Relaxed structures: Rb4K2Fe2O5

In Rb4K2Fe2O5, one K atom in 4 was replaced by Sr or Ba. All runs used one cell of 26 atoms, in which the atoms and the lattice relaxed.

Rb4K2Fe2O5 (Cm), spin-polarized, relaxed in PBEsol:
{"group": "Cm", "cell": {"a": 6.928, "b": 11.45, "c": 6.83, "beta": 93.64}, "sites": [["Fe", "2a", 0.1904, 0, 0.195], ["Fe", "2a", 0.3047, 0.5, 0.8112], ["K", "4b", 0.003, 0.2147, 0.495], ["O", "2a", 0.4637, 0.5, 0.0384], ["O", "4b", 0.2147, 0.3619, 0.7093], ["O", "4b", 0.2949, 0.1381, 0.2805], ["Rb", "2a", 0.1611, 0.5, 0.3173], ["Rb", "2a", 0.3486, 0, 0.6732], ["Rb", "4b", 0.0032, 0.2445, 0.9976]]}

Sr substituting for K in Rb4K2Fe2O5 (Cm), 1 in 4, spin-polarized, relaxed in PBEsol:
26
Lattice="-6.8994 -0.0012 0.1629 3.2189 -5.666 6.7586 3.221 5.668 6.7593" pbc="T T T"
O -0.046 -0.042 0.102
Fe -5.561 -0.057 1.491
O -4.914 1.543 2.067
O -4.862 -1.666 2.15
Rb -2.386 0.055 2.187
K -0.113 -2.391 3.417
K -0.11 2.415 3.414
Rb 2.167 0.06 4.64
O -2.266 -1.665 4.845
O -2.2 1.547 4.922
Fe -1.58 -0.056 5.518
Rb -0.297 2.755 6.735
Rb -0.144 -2.791 6.825
O -0.279 -0.045 6.832
Rb 3.141 2.876 6.771
Rb -3.607 -2.913 7.02
Fe 0.992 0.029 8.196
O 1.724 -1.544 8.763
O 1.467 1.697 8.861
Rb -2.666 -0.038 9.036
K -0.34 -2.42 10.255
Sr -0.342 2.524 10.258
Rb 2.004 -0.037 11.457
O 4.755 1.694 11.492
O 4.504 -1.547 11.586
Fe 5.216 0.028 12.172

Ba substituting for K in Rb4K2Fe2O5 (Cm), 1 in 4, spin-polarized, relaxed in PBEsol:
26
Lattice="-6.964 -0.004 0.2136 3.1975 -5.6889 6.77 3.2046 5.6861 6.7641" pbc="T T T"
O -0.203 -0.028 0.244
Fe -5.658 -0.018 1.527
O -4.942 -1.639 2.138
O -4.969 1.566 2.094
Rb -2.435 0.085 2.21
K -0.123 -2.372 3.417
K -0.12 2.414 3.406
Rb -4.736 0.108 4.788
O -2.262 -1.643 4.909
O -2.202 1.572 4.926
Fe -1.632 -0.019 5.597
Rb -0.242 -2.794 6.844
Rb -0.291 2.763 6.752
Rb 3.193 2.89 6.774
Rb 3.238 -2.922 6.854
O -0.547 -0.03 7.104
Fe 0.942 -0.012 8.199
O 1.693 -1.576 8.757
O 1.575 1.618 8.833
Rb 4.179 -0.046 8.862
K -0.4 -2.406 10.286
Ba -0.403 2.455 10.29
Rb 2.032 -0.044 11.439
O 4.613 1.613 11.532
O 4.492 -1.593 11.601
Fe 5.15 -0.022 12.251
